Hf2CSi (Pmn21)

The starting structure is that of TiSi (Pnma), with Ti replaced by Hf and half of the Si replaced by C in one ordered arrangement.

The DFT code relaxed the cell in PBEsol, with the DFT code's soft PAW datasets, plane waves to 420 eV, Gaussian smearing of 0.1 eV. A copy was also relaxed with the machine-learned potential PET-MAD-S 1.6.

Computing times, on virtual CPUs of a shared Intel Xeon (Granite Rapids) server
Method | k-points | One run
PBEsol | 11×5×7 | 1.8 min on 2 CPUs
r2SCAN+rVV10+SOC | 11×5×7 | 10 min on 4 CPUs
PET-MAD-S 1.6 | n/a | under 1 s on 1 CPU
One run is the wall time to compute the 8-atom cell from scratch, at fixed geometry with those k-points, plus any analysis of its bands, orbitals and charges, which differs between methods.

The density of states is a broadened average over interpolated bands, and can be 20% or more from the value at the Fermi level itself. The formation energy's elemental references include diamond-cubic C.

The crystal is orthorhombic (Pmn21). Its primitive cell in POSCAR format:
Hf2CSi
1.0
3.1973 0 0
0 7.0768 0
0 0 5.4542
C Si Hf
2 2 4
Direct
0.5 0.3313 0.228
0 0.6687 0.728
0 0.1922 0.8265
0.5 0.8078 0.3265
0 0.1211 0.3223
0.5 0.4691 0.6232
0.5 0.8789 0.8223
0 0.5309 0.1232

Property | Method and value
Formation energy (eV/atom) | PBEsol gives −0.535, PET-MAD-S 1.6 gives −0.610
Volume per atom (Å³) | PBEsol gives 15.43, PET-MAD-S 1.6 gives 16.15
Bulk modulus (GPa) | PET-MAD-S 1.6 gives 137
Density of states at E_F (states/eV per atom) | PBEsol gives 0.45

It has no band gap in PBEsol, and the states at the Fermi level are mainly Hf d.

At 0 K, PET-MAD-S 1.6 finds it unstable, with imaginary vibration in a supercell of 64 atoms (down to 49i cm⁻¹).